Relaxed structures: SrMg2

The crystal structure of SrMg2 was changed from P63/mmc to Cmcm, C2/c or R-3m. The composition was held, and the atoms and the lattice relaxed within each structure's symmetry.

SrMg2 (I4/mmm), relaxed in PBE (Quantum ESPRESSO):
{"group": "I4/mmm", "cell": {"a": 3.928, "c": 12.414}, "sites": [["Mg", "4e", 0, 0, 0.1907], ["Sr", "2b", 0, 0, 0.5]]}

SrMg2 (Cmcm), relaxed in PBE (Quantum ESPRESSO):
{"group": "Cmcm", "cell": {"a": 12.195, "b": 5.837, "c": 5.416}, "sites": [["Mg", "8g", 0.198, 0.3334, 0.75], ["Sr", "4c", 0, 0.2294, 0.25]]}

SrMg2 (Fd-3m), relaxed in PBE (Quantum ESPRESSO):
{"group": "Fd-3m", "origin": 2, "cell": {"a": 9.098}, "sites": [["Mg", "16c", 0, 0, 0], ["Sr", "8b", 0.125, 0.125, 0.625]]}
